Relaxed structures: Si2CGe

One point defect at a time was put into Si2CGe: C vacancy (site 1 of 3); C vacancy (site 2 of 3); Ge vacancy (site 3 of 3). The perfect cell has 24 atoms. Its lattice was held, and the atoms relaxed.

Si2CGe (Pm), relaxed in PBEsol (GPAW):
{"group": "Pm", "cell": {"a": 6.213, "b": 3.404, "c": 8.438, "beta": 90.11}, "sites": [["C", "1a", 0.3277, 0, 0.331], ["C", "1b", 0.2036, 0.5, 0.6479], ["C", "1b", 0.4651, 0.5, 0.0188], ["Ge", "1a", 0.6638, 0, 0.6839], ["Ge", "1a", 0.99, 0, 0.978], ["Ge", "1b", 0.819, 0.5, 0.3376], ["Si", "1a", 0.0442, 0, 0.2487], ["Si", "1a", 0.3212, 0, 0.5588], ["Si", "1a", 0.6051, 0, 0.9587], ["Si", "1b", 0.2109, 0.5, 0.8799], ["Si", "1b", 0.4508, 0.5, 0.2477], ["Si", "1b", 0.8986, 0.5, 0.609]]}

A neutral C vacancy (site 1 of 3) in Si2CGe (Pm), 24-atom cell, relaxed in PBEsol (GPAW):
23
Lattice="0 -6.8073 0 6.2127 -3.4037 -0.0058 -0.008 3.4037 8.438" pbc="T T T"
Si 2.727 -6.775 0.224
Si 2.727 -3.436 0.224
Ge 0.148 -3.167 0.245
Ge 0.148 -0.237 0.245
Si 5.096 -8.509 0.991
Si 4.431 -5.105 1.081
Ge 2.032 -6.875 2.575
Ge 2.032 -3.336 2.575
C 4.821 -5.105 3.005
C 4.98 -1.702 2.958
Si 0.668 -5.105 3.295
Si 0.481 -1.702 3.301
Si 4.162 -6.842 3.73
Si 4.162 -3.369 3.73
Ge 1.174 -5.105 5.58
C 4.147 -3.368 5.644
Ge 1.024 -1.702 5.594
C 4.147 -0.036 5.644
Si 5.901 -6.875 6.362
Si 3.478 -5.105 6.353
Si 5.901 -3.336 6.362
Si 3.245 -1.702 6.466
C 3.518 -5.105 8.287

A neutral C vacancy (site 2 of 3) in Si2CGe (Pm), 24-atom cell, relaxed in PBEsol (GPAW):
23
Lattice="0 -6.8073 0 6.2127 -3.4037 -0.0058 -0.008 3.4037 8.438" pbc="T T T"
Ge 0.074 -3.404 0.194
Si 2.378 -6.807 0.446
Si 2.468 -3.404 0.364
Si 4.963 -8.597 0.968
Si 4.963 -5.017 0.968
Ge 2.154 -3.404 2.674
Ge 2.125 -6.807 2.809
C 5.06 -5.054 2.911
C 5.06 -1.753 2.911
Si 0.703 -5.074 3.399
Si 0.703 -1.733 3.399
Si 4.406 -6.807 3.602
Si 4.286 -3.404 3.737
Ge 1.092 -4.837 5.727
C 4.27 -3.404 5.67
Ge 1.092 -1.97 5.727
Si 4.873 -6.807 5.941
Si 6.058 -3.404 6.315
Si 3.468 -4.983 6.443
Si 3.468 -1.825 6.443
Ge 0.018 -3.404 8.147
C 3.301 -5.048 8.374
C 3.301 -1.759 8.374

A neutral Ge vacancy (site 3 of 3) in Si2CGe (Pm), 24-atom cell, relaxed in PBEsol (GPAW):
23
Lattice="0 -6.8073 0 6.2127 -3.4037 -0.0058 -0.008 3.4037 8.438" pbc="T T T"
Ge 0.239 -6.807 0.218
Ge 0.067 -3.404 0.182
Si 2.465 -3.404 0.4
Si 2.634 -6.807 0.709
Si 4.916 -8.547 1.022
Si 4.916 -5.068 1.022
Ge 1.884 -3.404 2.711
C 4.891 -5.059 2.965
C 4.891 -1.749 2.965
Si 0.609 -5.521 3.171
Si 0.609 -1.286 3.171
Si 4.236 -6.807 3.619
Si 4.079 -3.404 3.716
Ge 1.133 -5.178 5.491
Ge 1.133 -1.629 5.491
C 4.196 -6.807 5.61
C 4.13 -3.404 5.651
Si 6.012 -6.807 6.26
Si 5.892 -3.404 6.342
Si 3.394 -5.119 6.371
Si 3.394 -1.689 6.371
C 3.329 -5.129 8.31
C 3.329 -1.679 8.31
